Relaxed structures: TaN

In TaN, every Ta atom was replaced by Nb or W. Each began in the structure of TaN, and the atoms and the lattice relaxed within its symmetry.

WN (P-6m2), held on the lattice of TaN, relaxed in PBE (Quantum ESPRESSO):
{"group": "P-6m2", "cell": {"a": 2.95, "c": 2.898}, "sites": [["N", "1e", "2/3", "1/3", 0], ["W", "1b", 0, 0, 0.5]]}
